Relaxed structures: Ta4N5

In Ta4N5, one N atom in 20 (5-fold site) was replaced by B or Se. All runs used one cell of 36 atoms, in which the atoms and the lattice relaxed.

B substituting for N (5-fold site) in Ta4N5 (I4/m), 1 in 20, relaxed in r2SCAN:
36
Lattice="-0.0153 -6.8911 4.2711 -6.8899 -0.0153 4.2711 -0.0153 -6.8911 -4.2711" pbc="T T T"
N -0.653 -4.764 -2.165
N -2.158 -7.56 -2.146
Ta -0.742 -11.887 0
N -1.325 -9.695 0
N -4.1 -8.221 0
Ta -1.983 -7.574 0
N -6.888 -6.916 0
N -0.017 -6.888 0
Ta -4.854 -6.148 0
B -2.82 -5.424 0
Ta -0.72 -4.93 0
N -1.289 -2.797 0
Ta -5.397 -11.061 2.129
N -3.463 -10.336 2.092
Ta -1.535 -9.633 2.126
N -6.29 -9.046 2.135
Ta -4.203 -8.403 2.134
N -2.158 -7.56 2.146
Ta -2.755 -5.435 2.111
Ta -5.381 -4.17 2.142
Ta -1.52 -2.742 2.145
Ta -4.188 -1.512 2.137
Ta -2.771 -12.326 2.16
N -4.799 -6.275 2.155
N -0.653 -4.764 2.165
N -3.448 -3.445 2.179
N -5.643 -10.987 4.271
Ta -6.195 -8.851 4.271
N -4.097 -8.232 4.271
Ta -1.963 -7.616 4.271
Ta -4.928 -6.194 4.271
N -2.81 -5.603 4.271
N -5.549 -4.095 4.271
Ta -6.182 -1.941 4.271
N -6.29 -9.046 6.407
N -4.799 -6.275 6.388

B substituting for N (5-fold site) in Ta4N5 (I4/m), 1 in 20, relaxed in PBEsol:
36
Lattice="-0.0171 -6.8446 4.2665 -6.8418 -0.0171 4.2665 -0.0171 -6.8446 -4.2665" pbc="T T T"
N -0.642 -4.752 -2.152
N -2.127 -7.503 -2.142
Ta -0.74 -11.779 0
N -1.331 -9.625 0
N -4.07 -8.19 0
Ta -1.993 -7.53 0
N -0.021 -6.844 0
Ta -4.846 -6.127 0
B -2.81 -5.372 0
Ta -0.703 -4.884 0
N -1.298 -2.774 0
N -0.003 -0.014 0
Ta -2.745 -12.247 2.143
Ta -5.381 -10.991 2.128
N -3.445 -10.269 2.095
Ta -1.516 -9.571 2.123
N -6.247 -8.967 2.133
Ta -4.168 -8.336 2.132
N -2.127 -7.503 2.142
N -4.781 -6.233 2.147
Ta -2.728 -5.402 2.123
Ta -5.364 -4.146 2.138
Ta -1.499 -2.727 2.144
Ta -4.151 -1.491 2.134
N -0.642 -4.752 2.152
N -3.428 -3.425 2.172
N -5.585 -10.913 4.267
Ta -6.15 -8.801 4.267
N -4.071 -8.201 4.267
Ta -1.977 -7.57 4.267
Ta -4.879 -6.151 4.267
N -2.801 -5.545 4.267
N -5.483 -4.064 4.267
Ta -6.128 -1.952 4.267
N -6.247 -8.967 6.4
N -4.781 -6.233 6.386

Se substituting for N (5-fold site) in Ta4N5 (I4/m), 1 in 20, relaxed in r2SCAN:
36
Lattice="-0.034 -6.8497 4.35 -6.9558 -0.0338 4.35 -0.034 -6.8497 -4.35" pbc="T T T"
N -2.191 -7.505 -2.169
N -0.661 -4.742 -2.171
Ta -0.802 -11.719 0
N -1.36 -9.603 0
N -4.13 -8.185 0
Ta -2.041 -7.602 0
Ta -5.213 -6.262 0
Se -3.018 -4.995 0
Ta -0.508 -4.922 0
N -1.259 -2.771 0
Ta -2.732 -12.271 1.95
Ta -5.529 -11.057 2.067
N -3.53 -10.289 2.069
Ta -1.577 -9.568 2.122
Ta -4.238 -8.357 2.132
N -6.351 -9.022 2.176
N -2.191 -7.505 2.169
N -4.817 -6.245 2.165
N -0.661 -4.742 2.171
Ta -1.543 -2.719 2.228
Ta -4.204 -1.507 2.218
Ta -5.495 -4.208 2.283
N -3.496 -3.439 2.281
Ta -2.698 -5.421 2.4
N -5.77 -10.987 4.35
Ta -6.198 -8.885 4.35
N -4.172 -8.222 4.35
Ta -2.075 -7.622 4.35
N -6.978 -6.968 4.35
N -0.16 -6.882 4.35
Ta -5.047 -6.179 4.35
N -2.909 -5.526 4.35
N -5.487 -4.04 4.35
Ta -6.219 -1.964 4.35
N -6.351 -9.022 6.524
N -4.817 -6.245 6.535

Se substituting for N (5-fold site) in Ta4N5 (I4/m), 1 in 20, relaxed in PBEsol:
36
Lattice="-0.0317 -6.8124 4.3274 -6.9057 -0.0316 4.3274 -0.0317 -6.8124 -4.3274" pbc="T T T"
N -2.151 -7.477 -2.161
N -0.643 -4.737 -2.165
Ta -0.781 -11.664 0
N -1.369 -9.545 0
N -4.11 -8.154 0
Ta -2.041 -7.539 0
Ta -5.145 -6.223 0
Ta -0.553 -4.893 0
Se -3.048 -4.814 0
N -1.266 -2.766 0
Ta -2.717 -12.233 1.976
N -3.492 -10.236 2.043
Ta -5.475 -10.981 2.086
Ta -1.537 -9.516 2.108
Ta -4.206 -8.313 2.134
N -6.305 -8.948 2.164
N -2.151 -7.477 2.161
N -4.797 -6.219 2.156
N -0.643 -4.737 2.165
Ta -5.443 -4.168 2.242
Ta -1.505 -2.704 2.22
Ta -4.175 -1.5 2.193
N -3.46 -3.423 2.285
Ta -2.685 -5.421 2.351
N -5.712 -10.92 4.327
Ta -6.181 -8.823 4.327
N -4.135 -8.204 4.327
Ta -2.059 -7.576 4.327
N -6.924 -6.905 4.327
N -0.137 -6.854 4.327
Ta -4.977 -6.154 4.327
N -2.876 -5.49 4.327
N -5.47 -4.053 4.327
Ta -6.174 -1.981 4.327
N -6.305 -8.948 6.491
N -4.797 -6.219 6.499
